Relaxed structures: HfZrSi2O8

In HfZrSi2O8, every Si atom was replaced by Ti or Ge. Each began in the structure of HfZrSi2O8, and the atoms and the lattice relaxed within its symmetry.

HfZrGe2O8 (I-4m2), held on the lattice of HfZrSi2O8, relaxed in PBEsol (ABINIT):
{"group": "I-4m2", "cell": {"a": 6.584, "c": 5.962}, "sites": [["Ge", "2b", 0, 0, 0.5], ["Ge", "2c", 0, 0.5, 0.25], ["Hf", "2a", 0, 0, 0], ["O", "8i", 0, 0.1889, 0.696], ["O", "8i", 0, 0.309, 0.0562], ["Zr", "2d", 0, 0.5, 0.75]]}
